Relaxed structures: ScAlO3

In ScAlO3, every Sc atom was replaced by Y, In or La. Each began in the structure of ScAlO3, and the atoms and the lattice relaxed within its symmetry.

LaAlO3 (Cm), relaxed in PBE (VASP):
{"group": "Cm", "cell": {"a": 12.058, "b": 4.013, "c": 6.833, "beta": 117.68}, "sites": [["Al", "2a", 0.0524, 0, 0.8398], ["Al", "2a", 0.145, 0.5, 0.1595], ["La", "2a", 0.2966, 0, 0.6208], ["La", "2a", 0.4518, 0.5, 0.2516], ["O", "2a", 0.0401, 0.5, 0.2743], ["O", "2a", 0.0553, 0.5, 0.8624], ["O", "2a", 0.1114, 0, 0.6414], ["O", "2a", 0.1508, 0, 0.1412], ["O", "2a", 0.3034, 0.5, 0.3785], ["O", "2a", 0.3932, 0.5, 0.8305]]}

InAlO3 (Cm), held on the lattice of ScAlO3, relaxed in PBE (VASP):
{"group": "Cm", "cell": {"a": 12.651, "b": 3.14, "c": 5.963, "beta": 104.46}, "sites": [["Al", "2a", 0.3408, 0, 0.6932], ["Al", "2a", 0.3995, 0.5, 0.2012], ["In", "2a", 0.0852, 0, 0.788], ["In", "2a", 0.1574, 0.5, 0.3144], ["O", "2a", 0.1861, 0, 0.106], ["O", "2a", 0.1875, 0, 0.5736], ["O", "2a", 0.338, 0.5, 0.4478], ["O", "2a", 0.3402, 0.5, 0.8911], ["O", "2a", 0.4788, 0, 0.2441], ["O", "2a", 0.4864, 0, 0.7405]]}
